Relaxed structures: Ge3SiO8

One point defect at a time was put into Ge3SiO8: Si vacancy; Si-on-Ge antisite (site 1 of 2); Ge vacancy (site 2 of 2). The perfect cell has 48 atoms. Its lattice was held, and the atoms relaxed.

A neutral Si vacancy in Ge3SiO8 (P2/m), 48-atom cell, spin-polarized, relaxed in PBE (GPAW):
{"group": "C2/m", "cell": {"a": 8.844, "b": 11.441, "c": 9.886, "beta": 116.22}, "sites": [["Ge", "4e", 0.25, 0.25, 0], ["Ge", "4i", 0.2499, 0, 0.0014], ["Ge", "8j", 0.1285, 0.1254, 0.2569], ["Ge", "8j", 0.1291, 0.3779, 0.2588], ["O", "4i", 0.0757, 0.5, 0.3513], ["O", "4i", 0.0782, 0, 0.3555], ["O", "4i", 0.1762, 0.5, 0.1524], ["O", "4i", 0.1789, 0, 0.1609], ["O", "8j", 0.0709, 0.2501, 0.3526], ["O", "8j", 0.1015, 0.1251, 0.9035], ["O", "8j", 0.104, 0.3744, 0.9009], ["O", "8j", 0.1366, 0.1217, 0.5909], ["O", "8j", 0.1461, 0.3544, 0.597], ["O", "8j", 0.1724, 0.2523, 0.1557], ["Si", "2c", 0, 0, 0.5], ["Si", "4h", 0, 0.2471, 0.5]]}

A neutral Si-on-Ge antisite (site 1 of 2) in Ge3SiO8 (P2/m), 48-atom cell, relaxed in PBE (GPAW):
48
Lattice="4.4219 5.7207 -0.0135 4.4219 -5.7207 -0.0135 -4.3949 0 -8.8553" pbc="T T T"
Ge 0.042 -2.867 -8.857
Ge -4.38 0.007 -8.843
Ge 0.013 0.005 -8.846
Ge 0.013 2.856 -8.846
O -0.831 -1.435 -7.978
O 3.591 -1.425 -7.991
O 3.574 1.43 -8.015
O -0.872 1.43 -7.945
O 1.384 -0.01 -7.462
O 1.384 2.87 -7.462
O 1.416 -2.939 -7.441
O -3.006 0.078 -7.427
Si 2.233 -4.291 -6.593
Ge 2.234 -1.457 -6.592
Ge 2.234 1.43 -6.593
Ge 2.234 4.317 -6.592
O 3.106 -2.935 -5.749
O 3.141 -0.007 -5.734
O -1.315 0.075 -5.736
O 3.141 2.867 -5.734
O 0.878 -4.291 -5.285
O 0.824 -1.426 -5.258
O 0.824 4.286 -5.258
O 0.837 1.43 -5.238
Si 0.026 -2.864 -4.457
Si 4.421 -2.87 -4.457
Si 4.448 0.004 -4.471
Si -0.001 0.01 -4.443
O 3.611 -1.441 -3.661
O 3.633 1.43 -3.666
O 3.611 4.301 -3.661
O 3.62 -4.291 -3.63
O 1.306 -2.861 -3.157
O 1.315 -0.002 -3.163
O 5.728 0.001 -3.171
O 1.315 2.863 -3.163
Ge 2.211 -4.291 -2.28
Ge 2.215 -1.431 -2.291
Ge 2.219 1.43 -2.303
Ge 2.215 4.291 -2.291
O 3.059 -2.858 -1.408
O 3.068 0.002 -1.417
O 7.481 -0.002 -1.421
O 3.068 2.859 -1.417
O 0.869 -1.428 -0.853
O 5.291 -1.432 -0.867
O 0.863 1.43 -0.885
O 5.272 1.43 -0.866
